Crystal record: Mn8C3N (C2/m)

Mn8C3N was built from Co2N (Pnnm) by replacing Co by Mn, then replacing 75% of the N by C in an ordered pattern.

The geometry is from r2SCAN (500 eV cutoff) under symmetry constraints. Values from PBEsol and the machine-learned potential PET-OMat-S follow a separate relaxation.

Computing times, on virtual CPUs of a shared AMD EPYC server
Method | k-points | One run
r2SCAN | 7×7×7 | 3.3 min on 2 CPUs
PBEsol | 7×7×7 | 2.3 min on 1 CPU
r2SCAN+rVV10 | 7×7×7 | 74 s on 2 CPUs
HSE06 | 7×7×7 | 84 s on 16 CPUs
PET-OMat-S | n/a | 1.2 s on 1 CPU
PBEsol+DMFT (w2dynamics) | 8×8×8 | not given
One run is the wall time to compute the 12-atom cell from scratch, at fixed geometry with those k-points, plus any analysis of its bands, orbitals and charges, which differs between methods. DMFT's k-points and times are for primitive cells, which can have fewer atoms, and one run covers its bands and all the iterations of its loop.

r2SCAN tends to overstate a metal's moments. The density of states is a broadened average over interpolated bands, and can be 20% or more from the value at the Fermi level itself. Bulk Mn8C3N was computed with parallel spins. At its relaxed geometry under PBEsol, the lower of two antiparallel starts ends about 20 meV per magnetic atom higher, and no other order was tried. That test may not hold for r2SCAN, which finds much larger moments.

The crystal is monoclinic (C2/m). Its primitive cell in POSCAR format:
Mn8C3N
1.0
-4.5277 0.0157 -2.8971
4.5277 -0.0157 -2.8971
0.0173 -4.7764 2.8971
C N Mn
3 1 8
Direct
0 0 0
0.2479 0.7479 0.5
0.7521 0.2521 0.5
0.5 0.5 0
0.7009 0.9746 0.6755
0.2011 0.4777 0.6788
0.2991 0.0254 0.3245
0.7989 0.5223 0.3212
0.2767 0.0516 0.8227
0.771 0.546 0.8227
0.229 0.454 0.1773
0.7233 0.9484 0.1773

Spin moment per atom (μB): r2SCAN gives 1.76, PBEsol gives 1.05
Volume per atom (Å³): r2SCAN gives 10.44, PBEsol gives 9.32, PET-OMat-S gives 9.72
Bulk modulus (GPa): PBEsol gives 202, PET-OMat-S gives 147
Density of states within 0.4 eV of E_F (states/eV per atom): r2SCAN gives 0.42, PBEsol gives 1.06

It has no band gap in r2SCAN, and the states at the Fermi level are mainly Mn d. Dynamical mean-field theory (PBEsol+DMFT in w2dynamics; U = 6.8 eV and J = 0.76 eV on Mn d; a static U of 6 eV on N p) describes the paramagnet at 600 K. Such results depend on U and J, and some true Mott insulators stay metals. The paramagnet is a bad metal, in which d electrons of Mn scatter too strongly to form quasiparticles, so it has no mass enhancement. It has unscreened d moments of up to 2.5 μB. These are doubtful, since the loop parted the Mn sites' d counts by 0.3 electrons, which may be an artefact of its fixed density.

At 0 K, r2SCAN finds no imaginary vibration at the zone centre. The hybrid HSE06 in a DFT program relaxes the crystal into a higher symmetry, or very nearly so. Its r2SCAN energy of mixing from Mn2N and Mn2C in the Pnnm structure is −9 meV/atom.